Relaxed structures: In3AlSb4

In In3AlSb4, every Al atom was replaced by B, Ga or Au. Each began in the structure of In3AlSb4, and the atoms and the lattice relaxed within its symmetry.

In3AlSb4 (P4/mmm), unstable to distortion according to a learned potential, relaxed in r2SCAN (VASP):
{"group": "P4/mmm", "cell": {"a": 4.253, "c": 12.022}, "sites": [["Al", "1a", 0, 0, 0], ["In", "1b", 0, 0, 0.5], ["In", "2h", 0.5, 0.5, 0.2507], ["Sb", "1c", 0.5, 0.5, 0], ["Sb", "1d", 0.5, 0.5, 0.5], ["Sb", "2g", 0, 0, 0.2328]]}

In3AlSb4 (P4/mmm), unstable to distortion according to a learned potential, relaxed in PBEsol (VASP):
{"group": "P4/mmm", "cell": {"a": 4.218, "c": 11.911}, "sites": [["Al", "1a", 0, 0, 0], ["In", "1b", 0, 0, 0.5], ["In", "2h", 0.5, 0.5, 0.2511], ["Sb", "1c", 0.5, 0.5, 0], ["Sb", "1d", 0.5, 0.5, 0.5], ["Sb", "2g", 0, 0, 0.2341]]}

In3AlSb4 (P4/mmm), unstable to distortion according to a learned potential, relaxed in MS-B86bl (VASP):
{"group": "P4/mmm", "cell": {"a": 4.244, "c": 11.987}, "sites": [["Al", "1a", 0, 0, 0], ["In", "1b", 0, 0, 0.5], ["In", "2h", 0.5, 0.5, 0.2512], ["Sb", "1c", 0.5, 0.5, 0], ["Sb", "1d", 0.5, 0.5, 0.5], ["Sb", "2g", 0, 0, 0.2328]]}

In3BSb4 (P4/mmm), unstable to distortion according to a learned potential, relaxed in PBEsol (VASP):
{"group": "P4/mmm", "cell": {"a": 4.158, "c": 11.798}, "sites": [["B", "1a", 0, 0, 0], ["In", "1b", 0, 0, 0.5], ["In", "2h", 0.5, 0.5, 0.2497], ["Sb", "1c", 0.5, 0.5, 0], ["Sb", "1d", 0.5, 0.5, 0.5], ["Sb", "2g", 0, 0, 0.1913]]}

In3BSb4 (P4/mmm), unstable to distortion according to a learned potential, relaxed in MS-B86bl (VASP):
{"group": "P4/mmm", "cell": {"a": 4.193, "c": 11.922}, "sites": [["B", "1a", 0, 0, 0], ["In", "1b", 0, 0, 0.5], ["In", "2h", 0.5, 0.5, 0.2489], ["Sb", "1c", 0.5, 0.5, 0], ["Sb", "1d", 0.5, 0.5, 0.5], ["Sb", "2g", 0, 0, 0.189]]}

In3GaSb4 (P4/mmm), unstable to distortion according to a learned potential, relaxed in PBEsol (VASP):
{"group": "P4/mmm", "cell": {"a": 4.23, "c": 11.845}, "sites": [["Ga", "1a", 0, 0, 0], ["In", "1b", 0, 0, 0.5], ["In", "2h", 0.5, 0.5, 0.2499], ["Sb", "1c", 0.5, 0.5, 0], ["Sb", "1d", 0.5, 0.5, 0.5], ["Sb", "2g", 0, 0, 0.2394]]}

In3GaSb4 (P4/mmm), unstable to distortion according to a learned potential, relaxed in MS-B86bl (VASP):
{"group": "P4/mmm", "cell": {"a": 4.259, "c": 11.916}, "sites": [["Ga", "1a", 0, 0, 0], ["In", "1b", 0, 0, 0.5], ["In", "2h", 0.5, 0.5, 0.2498], ["Sb", "1c", 0.5, 0.5, 0], ["Sb", "1d", 0.5, 0.5, 0.5], ["Sb", "2g", 0, 0, 0.2397]]}

In3AuSb4 (P4/mmm), relaxed in PBEsol (VASP):
{"group": "P4/mmm", "cell": {"a": 4.205, "c": 11.879}, "sites": [["Au", "1a", 0, 0, 0], ["In", "1b", 0, 0, 0.5], ["In", "2h", 0.5, 0.5, 0.2521], ["Sb", "1c", 0.5, 0.5, 0], ["Sb", "1d", 0.5, 0.5, 0.5], ["Sb", "2g", 0, 0, 0.2281]]}

In3AuSb4 (P4/mmm), relaxed in MS-B86bl (VASP):
{"group": "P4/mmm", "cell": {"a": 4.23, "c": 11.948}, "sites": [["Au", "1a", 0, 0, 0], ["In", "1b", 0, 0, 0.5], ["In", "2h", 0.5, 0.5, 0.2524], ["Sb", "1c", 0.5, 0.5, 0], ["Sb", "1d", 0.5, 0.5, 0.5], ["Sb", "2g", 0, 0, 0.2265]]}
